Relaxed structures: PbGeI4

Sheets with different numbers of (100) layers were taken from layered PbGeI4, stacked as in the bulk. Indices refer to the conventional cell of the ordered crystal (C2/m). On the hexagonal axes of the simpler crystal in which Ge and Pb aren't told apart, (100) is of the type {0001}. Each sheet stands free in vacuum, and its atoms and in-plane lattice relaxed.

A sheet of PbGeI4 (C2/m), 1 layer, relaxed in r2SCAN+rVV10:
6
Lattice="7.6872 0 0 0 4.3654 0 0 0 16.7948" pbc="T T F"
I 6.235 2.183 6.538
I 2.691 0 6.635
Pb 0 0 8.397
Ge 3.844 2.183 8.397
I 4.997 0 10.159
I 1.452 2.183 10.257

A sheet of PbGeI4 (C2/m), 1 layer, relaxed in rVV10:
6
Lattice="7.7582 0 0 0 4.4201 0 0 0 16.7948" pbc="T T F"
I 6.303 2.21 6.495
I 2.712 0 6.589
Pb 0 0 8.397
Ge 3.879 2.21 8.397
I 5.046 0 10.206
I 1.455 2.21 10.3

A sheet of PbGeI4 (C2/m), 2 layers, relaxed in r2SCAN+rVV10:
12
Lattice="7.6874 0 0 0 4.3658 0 0 0 23.7377" pbc="T T F"
I 6.24 2.183 6.512
I 2.685 0 6.605
Pb 7.686 0 8.374
Ge 3.841 2.183 8.364
I 4.989 0 10.125
I 1.459 2.183 10.23
I 7.541 0 13.508
I 4.011 2.183 13.613
Ge 5.159 0 15.374
Pb 1.314 2.183 15.364
I 6.315 2.183 17.133
I 2.76 0 17.225

A sheet of PbGeI4 (C2/m), 2 layers, relaxed in rVV10:
12
Lattice="7.7647 0 0 0 4.4213 0 0 0 23.7377" pbc="T T F"
I 6.313 2.211 6.488
I 2.705 0 6.573
Pb 7.764 0 8.392
Ge 3.879 2.211 8.377
I 5.041 0 10.185
I 1.463 2.211 10.29
I 7.628 0 13.448
I 4.049 2.211 13.553
Pb 1.327 2.211 15.346
Ge 5.212 0 15.361
I 2.778 0 17.249
I 6.385 2.211 17.165

A sheet of PbGeI4 (C2/m), 3 layers, relaxed in r2SCAN+rVV10:
18
Lattice="7.6909 0 0 0 4.3665 0 0 0 30.6806" pbc="T T F"
I 6.242 2.183 6.501
I 2.684 0 6.593
Pb 7.688 0 8.363
Ge 3.841 2.183 8.352
I 4.99 0 10.113
I 1.46 2.183 10.218
I 7.549 0 13.483
I 4.006 2.183 13.583
Ge 5.159 0 15.34
Pb 1.313 2.183 15.34
I 6.311 2.183 17.097
I 2.769 0 17.198
I 1.167 2.183 20.463
I 5.327 0 20.568
Pb 2.629 0 22.318
Ge 6.476 2.183 22.329
I 7.633 0 24.088
I 4.076 2.183 24.179

A sheet of PbGeI4 (C2/m), 3 layers, relaxed in rVV10:
18
Lattice="7.765 0 0 0 4.4209 0 0 0 30.6806" pbc="T T F"
I 6.311 2.21 6.475
I 2.705 0 6.56
Pb 7.763 0 8.378
Ge 3.878 2.21 8.364
I 5.042 0 10.173
I 1.461 2.21 10.277
I 7.633 0 13.439
I 4.041 2.21 13.537
Ge 5.209 0 15.34
Pb 1.326 2.21 15.34
I 6.376 2.21 17.144
I 2.784 0 17.242
I 1.191 2.21 20.403
I 5.375 0 20.508
Pb 2.654 0 22.302
Ge 6.539 2.21 22.316
I 7.712 0 24.12
I 4.106 2.21 24.206

A sheet of PbGeI4 (C2/m), 4 layers, relaxed in r2SCAN+rVV10:
24
Lattice="7.6939 0 0 0 4.3673 0 0 0 37.6235" pbc="T T F"
I 6.244 2.184 6.507
I 2.685 0 6.598
Pb 7.692 0 8.367
Ge 3.843 2.184 8.355
I 4.992 0 10.115
I 1.46 2.184 10.22
I 7.551 0 13.478
I 4.008 2.184 13.579
Ge 5.161 0 15.334
Pb 1.314 2.184 15.333
I 6.314 2.184 17.088
I 2.77 0 17.188
I 1.172 2.184 20.435
I 5.322 0 20.535
Pb 2.628 0 22.291
Ge 6.475 2.184 22.29
I 7.627 0 24.045
I 4.085 2.184 24.146
I 2.481 0 27.404
I 6.643 2.184 27.509
Ge 0.098 0 29.268
Pb 3.944 2.184 29.257
I 1.256 2.184 31.025
I 5.392 0 31.117

A sheet of PbGeI4 (C2/m), 4 layers, relaxed in rVV10:
24
Lattice="7.7662 0 0 0 4.4213 0 0 0 37.6235" pbc="T T F"
I 6.312 2.211 6.465
I 2.706 0 6.551
Pb 7.764 0 8.369
Ge 3.879 2.211 8.355
I 5.043 0 10.163
I 1.462 2.211 10.267
I 7.633 0 13.428
I 4.042 2.211 13.527
Ge 5.209 0 15.33
Pb 1.326 2.211 15.329
I 6.377 2.211 17.134
I 2.783 0 17.231
I 1.195 2.211 20.393
I 5.367 0 20.49
Pb 2.653 0 22.294
Ge 6.536 2.211 22.293
I 7.703 0 24.097
I 4.112 2.211 24.195
I 2.517 0 27.356
I 6.702 2.211 27.461
Ge 0.1 0 29.269
Pb 3.98 2.211 29.255
I 1.273 2.211 31.073
I 5.433 0 31.158
